Relaxed structures: LiOsO3

Biaxial strain was applied to LiOsO3 in the (0001) plane. Positive strain is tensile. Indices refer to the conventional cell of the ordered crystal (R-3c). The atoms and the rest of the lattice relaxed, so that the only stress is the imposed one.

LiOsO3 (R-3c), relaxed in PBE (VASP):
{"group": "R-3c", "cell": {"a": 5.147, "c": 13.218}, "sites": [["Li", "6a", 0, 0, 0.25], ["O", "18e", 0, 0.3724, 0.75], ["Os", "6b", 0, 0, 0]]}

LiOsO3 (R-3c), relaxed in LAK (VASP):
{"group": "R-3c", "cell": {"a": 5.143, "c": 13.21}, "sites": [["Li", "6a", 0, 0, 0.25], ["O", "18e", 0, 0.3709, 0.75], ["Os", "6b", 0, 0, 0]]}

LiOsO3 (R-3c), -1.5% biaxial strain in the (0001) plane, relaxed in PBE (VASP):
{"group": "R-3c", "cell": {"a": 5.07, "c": 13.459}, "sites": [["Li", "6a", 0, 0, 0.25], ["O", "18e", 0, 0.3712, 0.25], ["Os", "6b", 0, 0, 0]]}

LiOsO3 (R-3c), -1.5% biaxial strain in the (0001) plane, relaxed in LAK (VASP):
{"group": "R-3c", "cell": {"a": 5.066, "c": 13.444}, "sites": [["Li", "6a", 0, 0, 0.25], ["O", "18e", 0, 0.3695, 0.75], ["Os", "6b", 0, 0, 0]]}

LiOsO3 (R-3c), -0.75% biaxial strain in the (0001) plane, relaxed in PBE (VASP):
{"group": "R-3c", "cell": {"a": 5.109, "c": 13.337}, "sites": [["Li", "6a", 0, 0, 0.25], ["O", "18e", 0, 0.3717, 0.25], ["Os", "6b", 0, 0, 0]]}

LiOsO3 (R-3c), -0.75% biaxial strain in the (0001) plane, relaxed in LAK (VASP):
{"group": "R-3c", "cell": {"a": 5.104, "c": 13.325}, "sites": [["Li", "6a", 0, 0, 0.25], ["O", "18e", 0, 0.3702, 0.75], ["Os", "6b", 0, 0, 0]]}

LiOsO3 (R-3c), -0.75% biaxial strain in the (0001) plane, relaxed in PBEsol (SIESTA):
{"group": "R-3c", "cell": {"a": 5.081, "c": 13.012}, "sites": [["Li", "6a", 0, 0, 0.25], ["O", "18e", 0, 0.3734, 0.75], ["Os", "6b", 0, 0, 0]]}

LiOsO3 (R-3c), +0.75% biaxial strain in the (0001) plane, relaxed in PBE (VASP):
{"group": "R-3c", "cell": {"a": 5.186, "c": 13.103}, "sites": [["Li", "6a", 0, 0, 0.25], ["O", "18e", 0, 0.3733, 0.25], ["Os", "6b", 0, 0, 0]]}

LiOsO3 (R-3c), +0.75% biaxial strain in the (0001) plane, relaxed in LAK (VASP):
{"group": "R-3c", "cell": {"a": 5.181, "c": 13.097}, "sites": [["Li", "6a", 0, 0, 0.25], ["O", "18e", 0, 0.3718, 0.75], ["Os", "6b", 0, 0, 0]]}

LiOsO3 (R-3c), +0.75% biaxial strain in the (0001) plane, relaxed in PBEsol (SIESTA):
{"group": "R-3c", "cell": {"a": 5.158, "c": 12.764}, "sites": [["Li", "6a", 0, 0, 0.25], ["O", "18e", 0, 0.3748, 0.25], ["Os", "6b", 0, 0, 0]]}

LiOsO3 (R-3c), +1.5% biaxial strain in the (0001) plane, relaxed in PBE (VASP):
{"group": "R-3c", "cell": {"a": 5.224, "c": 12.991}, "sites": [["Li", "6a", 0, 0, 0.25], ["O", "18e", 0, 0.3743, 0.25], ["Os", "6b", 0, 0, 0]]}

LiOsO3 (R-3c), +1.5% biaxial strain in the (0001) plane, relaxed in LAK (VASP):
{"group": "R-3c", "cell": {"a": 5.22, "c": 12.988}, "sites": [["Li", "6a", 0, 0, 0.25], ["O", "18e", 0, 0.3728, 0.25], ["Os", "6b", 0, 0, 0]]}

LiOsO3 (R-3c), +1.5% biaxial strain in the (0001) plane, other dimensions held, relaxed in PBE (VASP):
{"group": "R-3c", "cell": {"a": 5.224, "c": 13.218}, "sites": [["Li", "6a", 0, 0, 0.25], ["O", "18e", 0, 0.3768, 0.25], ["Os", "6b", 0, 0, 0]]}

LiOsO3 (R-3c), +1.5% biaxial strain in the (0001) plane, other dimensions held, relaxed in LAK (VASP):
{"group": "R-3c", "cell": {"a": 5.22, "c": 13.21}, "sites": [["Li", "6a", 0, 0, 0.25], ["O", "18e", 0, 0.3752, 0.25], ["Os", "6b", 0, 0, 0]]}

LiOsO3 (R-3c), +1.5% biaxial strain in the (0001) plane, other dimensions held, relaxed in PBEsol (SIESTA):
{"group": "R-3c", "cell": {"a": 5.197, "c": 12.891}, "sites": [["Li", "6a", 0, 0, 0.25], ["O", "18e", 0, 0.3789, 0.25], ["Os", "6b", 0, 0, 0]]}
